Mn2NiAg (P4/mmm)

The starting structure is that of NiZn (Pm-3m), with Zn replaced by Mn and half of the Ni replaced by Ag in one ordered arrangement.

How was it computed?
We optimised the atoms and lattice with plane-wave PBE in Quantum ESPRESSO, keeping the symmetry. For comparison we relaxed it with the machine-learned potential MACE-MPA-0.

Computing times, on virtual CPUs of a shared server
Method | k-points | One run
PBE (Quantum ESPRESSO) | 13×13×5 | 88 s on 8 CPUs
MACE-MPA-0 | n/a | under 1 s on 1 CPU
One run is the wall time to compute the 4-atom cell from scratch, at fixed geometry with those k-points, plus any analysis of its bands, orbitals and charges, which differs between methods.

The density of states is a broadened average over interpolated bands, and can be 20% or more from the value at the Fermi level itself. The formation energy's elemental references include antiferromagnetic fcc Mn. The Fermi velocity is from interpolated bands, which at times puts it 10 to 20% too low. Bulk Mn2NiAg was computed with parallel spins. At its relaxed geometry under PBE, the lower of two antiparallel starts ends within 15 meV per magnetic atom, so the true order is left open.

Where are the atoms?
data_Mn2NiAg
_symmetry_space_group_name_H-M 'P4/mmm'
_symmetry_Int_Tables_number 123
_cell_length_a 2.871
_cell_length_b 2.871
_cell_length_c 7.034
_cell_angle_alpha 90
_cell_angle_beta 90
_cell_angle_gamma 90
loop_
_atom_site_label
_atom_site_fract_x
_atom_site_fract_y
_atom_site_fract_z
Mn1 0.5 0.5 0.2161
Ni1 0 0 0
Ag1 0 0 0.5

What does the calculation predict?
Formation energy (eV/atom): PBE gives 0.122, MACE-MPA-0 gives 0.106
Spin moment per atom (μB): PBE gives 2.11
Volume per atom (Å³): PBE gives 14.50, MACE-MPA-0 gives 14.57
Bulk modulus (GPa): MACE-MPA-0 gives 114
Density of states at E_F (states/eV per atom): PBE gives 0.64
Mean Fermi velocity (10⁵ m/s): PBE gives 3.6

It has no band gap in PBE, and the states at the Fermi level are mainly Mn d and Ni d.

What is known of its stability?
At 0 K, MACE-MPA-0 finds no imaginary vibration in a supercell of 16 atoms. In PBE it is unstable against its elements.